ScMnNiPt (F-43m)

ScMnNiPt was built from ScMnRhPt (F-43m) by replacing Rh by Ni.

We optimised the atoms and lattice with plane-wave r2SCAN in our DFT code, keeping the symmetry. For comparison we relaxed it with the hybrid HSE06 (our DFT code) and PBEsol (our DFT code).

Computing times, on virtual CPUs of a shared AMD EPYC server
Method | k-points | One run
r2SCAN (our DFT code) | 10×10×10 | 64 s on 1 CPU
PBEsol (our DFT code) | 10×10×10 | 24 s on 1 CPU
rMS-RPBEl (VASP) | 10×10×10 | not given
MS2 (VASP) | 10×10×10 | not given
r2SCAN+SOC (VASP) | 10×10×10 | not given
HSE06 (our DFT code) | 8×8×8 | 48 s on 6 CPUs
HISS (our DFT code) | 8×8×8 | 52 s on 6 CPUs
PBEsol+DMFT (w2dynamics) | 16×16×16 | not given
One run is the wall time to compute the 4-atom cell from scratch, at fixed geometry with those k-points, plus any analysis of its bands, orbitals and charges, which differs between methods. DMFT's k-points and times are for primitive cells, which can have fewer atoms, and one run covers its bands and all the iterations of its loop.

A machine-learned potential finds that this structure, once disturbed, distorts and gains at least 6 meV per atom. r2SCAN tends to overstate a metal's moments. The formation energy's elemental references include antiferromagnetic fcc Mn. HSE06 tends to make a metal's bands too wide and its moments too large, so a GGA is often nearer to measurement. The density of states is a broadened average over interpolated bands, and can be 20% or more from the value at the Fermi level itself. Bulk ScMnNiPt was computed with parallel spins. At its relaxed geometry under PBEsol, the lower of two antiparallel starts ends about 20 meV per magnetic atom higher, and no other order was tried.

Formation energy (eV/atom): r2SCAN gives −0.703, HSE06 gives −0.814, PBEsol gives −0.477
Spin moment per atom (μB): r2SCAN gives 1.23, HSE06 gives 1.45, PBEsol gives 1.11
Volume per atom (Å³): r2SCAN gives 15.33, HSE06 gives 15.77, PBEsol gives 14.77
Density of states at E_F (states/eV per atom): r2SCAN gives 0.64, HSE06 gives 0.43, PBEsol gives 0.68
Highest phonon at Γ (cm⁻¹): r2SCAN gives 255, HSE06 gives 255, PBEsol gives 255

It has no band gap in r2SCAN. It has none in HSE06 or HISS either. The hybrid HISS in our DFT code disagrees on the density of states at E_F, giving 0.21 states/eV per atom. Dynamical mean-field theory (PBEsol+DMFT in w2dynamics; U = 6 eV and J = 0.76 eV on Mn d; U = 8.5 eV and J = 0.93 eV on Ni d) describes the paramagnet at 600 K. Such results depend on U and J. The paramagnet is a metal whose carriers scatter strongly off the large moments of Mn, so no mass enhancement is given. It has unscreened d moments of up to 3.8 μB.

At 0 K, r2SCAN finds no imaginary vibration at the zone centre, though PBEsol finds almost no stiffness against one strain.

Cubic, F-43m (No. 216), with a = 6.260 Å
Sc 4a (0, 0, 0)
Mn 4b (0, 0, 1/2)
Ni 4c (1/4, 1/4, 1/4)
Pt 4d (1/4, 1/4, 3/4)